Crystal record: Zr2VMo2 (R-3m)

Zr2VMo2 was built from Ti2VMo2 (R-3m) by replacing Ti by Zr.

Our DFT code relaxed the cell in r2SCAN, with our DFT code's soft PAW datasets, plane waves to 500 eV, Gaussian smearing of 0.1 eV. A copy was also relaxed with the hybrid HSE06 (our DFT code), PBEsol (our DFT code) and the machine-learned potential PET-MAD-S 1.6.

Computing times, on virtual CPUs of a shared AMD EPYC server
Method | k-points | One run
r2SCAN (our DFT code) | 10×10×10 | 52 s on 1 CPU
PBEsol (our DFT code) | 10×10×10 | 26 s on 1 CPU
SCAN+rVV10 (VASP) | 10×10×10 | not given
r2SCAN+SOC (our DFT code) | 10×10×10 | 90 s on 1 CPU
HSE06 (our DFT code) | 8×8×8 | 28 s on 6 CPUs
HISS (our DFT code) | 8×8×8 | 34 s on 6 CPUs
PET-MAD-S 1.6 | n/a | under 1 s on 1 CPU
PBEsol+DMFT (w2dynamics) | 10×10×10 | not given
One run is the wall time to compute the 5-atom cell from scratch, at fixed geometry with those k-points, plus any analysis of its bands, orbitals and charges, which differs between methods. DMFT's k-points and times are for primitive cells, which can have fewer atoms, and one run covers its bands and all the iterations of its loop.

HSE06 tends to make a metal's bands too wide and its moments too large, so a GGA is often nearer to measurement. The density of states is a broadened average over interpolated bands, and can be 20% or more from the value at the Fermi level itself.

The crystal is trigonal (R-3m). Its primitive cell in fractional coordinates:
a, b, c = 5.41, 5.41, 5.41 Å; α, β, γ = 50.74°, 50.74°, 50.74°
Zr 0.2099 0.2099 0.2099
Zr 0.7901 0.7901 0.7901
V 0 0 0
Mo 0.4047 0.4047 0.4047
Mo 0.5953 0.5953 0.5953

Property | r2SCAN | HSE06 | PBEsol | PET-MAD-S 1.6
Formation energy (eV/atom) | 0.104 | 0.156 | 0.078 | 0.095
Volume per atom (Å³) | 17.50 | 17.39 | 16.95 | 17.69
Bulk modulus (GPa) | n/a | 144 | 158 | 136
Density of states at E_F (states/eV per atom) | 1.10 | 0.90 | 1.15 | n/a
Shear modulus (GPa) | n/a | n/a | 37 | 34
Debye temperature from elasticity (K) | n/a | n/a | 275 | 265
Highest phonon at Γ (cm⁻¹) | 228 | 231 | 234 | 233

It has no band gap in r2SCAN, and the states at the Fermi level are mainly Zr d, Mo d and V d. It has none in HSE06 or HISS either. Dynamical mean-field theory (PBEsol+DMFT in w2dynamics; U = 3.2 eV and J = 0.53 eV on Mo d; U = 4.9 eV and J = 0.64 eV on V d) describes the paramagnet at 600 K. Such results depend on U and J. The paramagnet is a Fermi liquid. It has a mass enhancement of 1.2 and no large unscreened d moment.

At 0 K, r2SCAN finds no imaginary vibration at the zone centre, though the hybrid HISS in our DFT code finds it unstable against strain. In r2SCAN it is unstable against its elements.